Relaxed structures: Ga3B3N5As

In Ga3B3N5As, every As atom was replaced by P or Sb. Each began in the structure of Ga3B3N5As, and the atoms and the lattice relaxed within its symmetry.

Ga3B3N5P (P3m1), held on the lattice of Ga3B3N5As, relaxed in rev-vdW-DF2 (VASP):
{"group": "P3m1", "cell": {"a": 3.038, "c": 20.07}, "sites": [["B", "1a", 0, 0, 0.0833], ["B", "1a", 0, 0, 0.4139], ["B", "1a", 0, 0, 0.9221], ["Ga", "1a", 0, 0, 0.2484], ["Ga", "1a", 0, 0, 0.5787], ["Ga", "1a", 0, 0, 0.7526], ["N", "1b", "1/3", "2/3", 0.2494], ["N", "1b", "1/3", "2/3", 0.5801], ["N", "1c", "2/3", "1/3", 0.0836], ["N", "1c", "2/3", "1/3", 0.414], ["N", "1c", "2/3", "1/3", 0.753], ["P", "1b", "1/3", "2/3", 0.9208]]}
